Crystal record: Ba3PtAu2Sb3 (R32)

This crystal was modelled from BaPdAs (P-6m2) by replacing Pd by Au, then replacing 33.3% of the Au by Pt in an ordered pattern, then replacing As by Sb.

Method
r2SCAN: meta-GGA DFT (our DFT code), gave the structure
HSE06: hybrid DFT (our DFT code), relaxed for itself
PBEsol: plane-wave DFT (our DFT code), relaxed for itself
PET-OMat-S: machine-learned potential, relaxed for itself

Computing times, on virtual CPUs of a shared AMD EPYC server
Method | k-points | One run
r2SCAN (our DFT code) | 6×6×6 | 2.2 min on 1 CPU
PBEsol (our DFT code) | 6×6×6 | 61 s on 1 CPU
r2SCAN+rVV10 (VASP) | 6×6×6 | not given
SCAN+rVV10 (VASP) | 6×6×6 | not given
HSE03 (our DFT code) | 6×6×6 | 58 s on 12 CPUs
HSE06 (our DFT code) | 6×6×6 | 68 s on 12 CPUs
PET-OMat-S | n/a | under 1 s on 1 CPU
One run is the wall time to compute the 9-atom cell from scratch, at fixed geometry with those k-points, plus any analysis of its bands, orbitals and charges, which differs between methods.

HSE06 tends to make a metal's bands too wide and its moments too large, so a GGA is often nearer to measurement. The density of states is a broadened average over interpolated bands, and can be 20% or more from the value at the Fermi level itself.

Properties
Property | Method and value
Formation energy (eV/atom) | r2SCAN gives −1.080, HSE06 gives −1.057, PBEsol gives −0.930, PET-OMat-S gives −0.912
Volume per atom (Å³) | r2SCAN gives 30.97, HSE06 gives 30.89, PBEsol gives 29.83, PET-OMat-S gives 31.52
Bulk modulus (GPa) | HSE06 gives 53, PBEsol gives 56, PET-OMat-S gives 50
Density of states at E_F (states/eV per atom) | r2SCAN gives 0.21, HSE06 gives 0.17, PBEsol gives 0.23
Shear modulus (GPa) | HSE06 gives 26, PBEsol gives 25, PET-OMat-S gives 21
Debye temperature from elasticity (K) | HSE06 gives 189, PBEsol gives 186, PET-OMat-S gives 173

It has no band gap in r2SCAN. It has none in HSE03 or HSE06 either.

Stability
At 0 K, r2SCAN finds no imaginary vibration at the zone centre.

Structure
The crystal is trigonal (R32). Its primitive cell in fractional coordinates:
a, b, c = 6.77, 6.77, 6.77 Å; α, β, γ = 73.68°, 73.68°, 73.68°
Sb 0.174 0.8333 0.4927
Sb 0.5 0.1593 0.8407
Sb 0.826 0.5073 0.1667
Pt 0.5 0.8333 0.1667
Au 0.8345 0.1678 0.5011
Au 0.1655 0.4989 0.8322
Ba 0 0.9963 0.0037
Ba 0.3371 0.3333 0.3296
Ba 0.6629 0.6704 0.6667